Crystal record: ZrAgAl (Cmcm)

The starting structure is a calculated one from the Alexandria database (agm001036068).

How was it computed?
We optimised the atoms and lattice with plane-wave r2SCAN in our DFT code, keeping the symmetry. We then ran the hybrid HSE06 (our DFT code) on the result. For comparison we relaxed it with PBEsol (our DFT code) and the machine-learned potential PET-OMAD-S.

Computing times, on virtual CPUs of a shared AMD EPYC server
Method | k-points | One run
r2SCAN (our DFT code) | 12×9×12 | 88 s on 1 CPU
r2SCAN (VASP) | 12×9×12 | not given
PBEsol (our DFT code) | 12×9×12 | 60 s on 1 CPU
r2SCAN-L (VASP) | 12×9×12 | not given
r2SCAN+SOC (our DFT code) | 12×9×12 | 62 s on 4 CPUs
HSE06 (our DFT code) | 11×9×11 | 58 s on 12 CPUs
HISS (our DFT code) | 11×9×11 | 58 s on 12 CPUs
PET-OMAD-S | n/a | under 1 s on 1 CPU
One run is the wall time to compute the 6-atom cell from scratch, at fixed geometry with those k-points, plus any analysis of its bands, orbitals and charges, which differs between methods.

HSE06 tends to make a metal's bands too wide and its moments too large, so a GGA is often nearer to measurement. The density of states is a broadened average over interpolated bands, and can be 20% or more from the value at the Fermi level itself.

Where are the atoms?
{"space_group": "Cmcm (No. 63)", "abc_angstrom": [3.147, 16.123, 4.357], "angles": [90, 90, 90], "sites": [["Al", "4c", 0, 0.5436, 0.25], ["Zr", "4c", 0, 0.1112, 0.75], ["Ag", "4c", 0, 0.7095, 0.25]]}

What does the calculation predict?
Formation energy (eV/atom): r2SCAN gives −0.315, PBEsol gives −0.315, PET-OMAD-S gives −0.306
Volume per atom (Å³): r2SCAN gives 18.42, PBEsol gives 17.96, PET-OMAD-S gives 18.03
Bulk modulus (GPa): PBEsol gives 116, PET-OMAD-S gives 108
Density of states at E_F (states/eV per atom): r2SCAN gives 0.44, HSE06 gives 0.36, PBEsol gives 0.44
Shear modulus (GPa): PBEsol gives 51, PET-OMAD-S gives 51
Debye temperature from elasticity (K): PBEsol gives 345, PET-OMAD-S gives 342

It has no band gap in r2SCAN, and the states at the Fermi level are mainly Zr d. It has none in HSE06 or HISS either.

What is known of its stability?
At 0 K, PBEsol finds no imaginary vibration at the zone centre.